Crystal record: Nb3Mo3CuAl (R3)

The starting structure is that of Nb3Mo3Al2 (R32), with 1/2 of the Al replaced by Cu in one ordered arrangement.

GPAW relaxed the cell in PBEsol, with GPAW's PBE PAW data sets, plane waves to 550 eV, Gaussian smearing of 0.1 eV. A copy was also relaxed with the machine-learned potential MACE-MPA-0.

Computing times, on virtual CPUs of a shared server
Method | k-points | One run
PBEsol (GPAW) | 8×8×8 | 2 min on 8 CPUs
MACE-MPA-0 | n/a | under 1 s on 1 CPU
One run is the wall time to compute the 8-atom cell from scratch, at fixed geometry with those k-points, plus any analysis of its bands, orbitals and charges, which differs between methods.

The density of states is a broadened average over interpolated bands, and can be 20% or more from the value at the Fermi level itself. The k-mesh alone can make changes of about 3% in the density of states, so its trend here is hardly resolved.

The crystal is trigonal (R3). Its primitive cell in POSCAR format:
Nb3Mo3CuAl
1.0
3.5347 2.8769 2.0408
0 2.8769 -4.0815
-3.5347 2.8769 2.0408
Al Cu Nb Mo
1 1 3 3
Direct
0.2491 0.2491 0.2491
0.7504 0.7504 0.7504
0.2432 0.7536 0.5024
0.7536 0.5024 0.2432
0.5024 0.2432 0.7536
0.2457 0.7507 0.0048
0.7507 0.0048 0.2457
0.0048 0.2457 0.7507

Property | Method and value
Formation energy (eV/atom) | PBEsol gives −0.050, MACE-MPA-0 gives −0.098
Volume per atom (Å³) | PBEsol gives 15.56, MACE-MPA-0 gives 16.07
Bulk modulus (GPa) | MACE-MPA-0 gives 185
Density of states at E_F (states/eV per atom) | PBEsol gives 1.03

It has no band gap in PBEsol, and the states at the Fermi level are mainly Mo d and Nb d.

At 0 K, MACE-MPA-0 finds no imaginary vibration in a supercell of 64 atoms.